Ti2Rh2Co2ZnAl (Imma)

Ti2Rh2Co2ZnAl was modelled from Ti2Ir2Co2ZnAl (P-4m2) by replacing Ir by Rh, then rearranging the Co and Rh atoms into a pattern of space group Imma.

Our DFT code relaxed the cell in r2SCAN, with our DFT code's soft PAW datasets, plane waves to 500 eV, Gaussian smearing of 0.1 eV. That geometry also served for the hybrid HSE06 (our DFT code). A copy was also relaxed with PBEsol (our DFT code) and the machine-learned potential MACE-MPA-0.

Computing times, on virtual CPUs of a shared AMD EPYC server
Method | k-points | One run
r2SCAN (our DFT code) | 6×6×6 | 2.5 min on 1 CPU
r2SCAN (GPAW) | 6×6×6 | not given
PBEsol (our DFT code) | 6×6×6 | 90 s on 1 CPU
MVS (VASP) | 6×6×6 | not given
r2SCAN (our DFT code, second run) | 6×6×6 | 2 min on 1 CPU
HSE06 (our DFT code) | 6×6×6 | 2.8 min on 12 CPUs
HSE03 (our DFT code) | 6×6×6 | 2 min on 12 CPUs
MACE-MPA-0 | n/a | under 1 s on 1 CPU
PBEsol+DMFT (w2dynamics) | 6×6×6 | not given
One run is the wall time to compute the 16-atom cell from scratch, at fixed geometry with those k-points, plus any analysis of its bands, orbitals and charges, which differs between methods. DMFT's k-points and times are for primitive cells, which can have fewer atoms, and one run covers its bands and all the iterations of its loop.

The properties listed below are for a state with no moment on Co. HSE06 tends to make a metal's bands too wide and its moments too large, so a GGA is often nearer to measurement. The density of states is a broadened average over interpolated bands, and can be 20% or more from the value at the Fermi level itself.

{"space_group": "Imma (No. 74)", "abc_angstrom": [5.944, 11.77, 5.921], "angles": [90, 90, 90], "sites": [["Al", "4a", 0, 0, 0], ["Ti", "4e", 0, 0.75, 0.0195], ["Ti", "4b", 0, 0, 0.5], ["Co", "8g", 0.25, 0.1222, 0.75], ["Rh", "8g", 0.25, 0.1251, 0.25], ["Zn", "4e", 0, 0.25, 0.5178]]}

Property | r2SCAN | HSE06 | PBEsol | MACE-MPA-0
Formation energy (eV/atom) | −0.679 | n/a | −0.692 | −0.685
Volume per atom (Å³) | 12.95 | n/a | 12.78 | 13.35
Bulk modulus (GPa) | n/a | n/a | 208 | 199
Density of states within 0.4 eV of E_F (states/eV per atom) | 0.56 | 0.41 | 0.58 | n/a
Shear modulus (GPa) | n/a | n/a | 76 | 74
Debye temperature from elasticity (K) | n/a | n/a | 433 | 430

It has no band gap in r2SCAN. It has none in HSE06 or HSE03 either. Dynamical mean-field theory (PBEsol+DMFT in w2dynamics; U = 7.3 eV and J = 0.88 eV on Co d; U = 4.5 eV and J = 0.67 eV on Rh d; U = 3.7 eV and J = 0.57 eV on Ti d) describes the paramagnet at 600 K. Such results depend on U and J. The paramagnet is a Fermi liquid. It has a mass enhancement of 1.4 and no large unscreened d moment.

At 0 K, PBEsol finds no imaginary vibration at the zone centre. In r2SCAN another ordering, of space group P4mm, lies 47 meV/atom lower.